Monoclinic MgHgZn2S3Se from first principles

MgHgZn2S3Se was modelled from Hg2Zn2S3Se (Cm; itself made from ZnS by substitution) by replacing 50% of the Hg by Cd in an ordered pattern, then replacing Cd by Mg.

Method
The geometry is from HSE06 (our DFT code, 420 eV cutoff) under symmetry constraints. Values from r2SCAN (our DFT code) and the machine-learned potential PET-OMat-S follow a separate relaxation.

Computing times, on virtual CPUs of a shared AMD EPYC server
Method | k-points | One run
HSE06 (our DFT code) | 7×4×7 | 78 s on 4 CPUs
r2SCAN (our DFT code) | 7×4×7 | 1.8 min on 1 CPU
TASK (VASP) | 7×4×7 | not given
r2SCAN+rVV10 (our DFT code) | 7×4×7 | 51 s on 1 CPU
RS-DDH (our DFT code) | 4×2×4 | 55 s on 1 CPU
PET-OMat-S | n/a | under 1 s on 1 CPU
One run is the wall time to compute the 8-atom cell from scratch, at fixed geometry with those k-points, plus any analysis of its bands, orbitals and charges, which differs between methods. One run of RS-DDH (our DFT code) leaves out the run for its permittivity.

Spin-orbit coupling is left out of the properties listed below, though the crystal holds Hg. The formation energy's elemental references include the S8 molecule.

Structure
data_MgHgZn2S3Se
_symmetry_space_group_name_H-M 'Cm'
_symmetry_Int_Tables_number 8
_cell_length_a 14.824
_cell_length_b 4.011
_cell_length_c 6.967
_cell_angle_alpha 90
_cell_angle_beta 117.89
_cell_angle_gamma 90
loop_
_atom_site_label
_atom_site_fract_x
_atom_site_fract_y
_atom_site_fract_z
S1 0.3185 0 0.9678
S2 0.5529 0 0.8759
S3 0.0651 0 0.4084
Zn1 0.0026 0 0.6667
Zn2 0.2462 0 0.5907
Se1 0.8129 0 0.4943
Mg1 0.5056 0 0.1733
Hg1 0.7463 0 0.0729

Properties
Property | Method and value
Band gap (eV) | HSE06 gives 2.12, r2SCAN gives 1.56
Formation energy (eV/atom) | HSE06 gives −0.910, r2SCAN gives −0.925, PET-OMat-S gives −0.760
Volume per atom (Å³) | HSE06 gives 22.88, r2SCAN gives 22.67, PET-OMat-S gives 23.39
Bulk modulus (GPa) | PET-OMat-S gives 57
Harmonic-mean electron mass (m_e) | HSE06 gives 0.167, r2SCAN gives 0.160

In HSE06 the gap is direct. Local-orbital PBEsol in the program GPAW disagrees on the band gap, giving 1.00 eV.

Stability
At 0 K, PBEsol in our DFT code finds no imaginary vibration at the zone centre.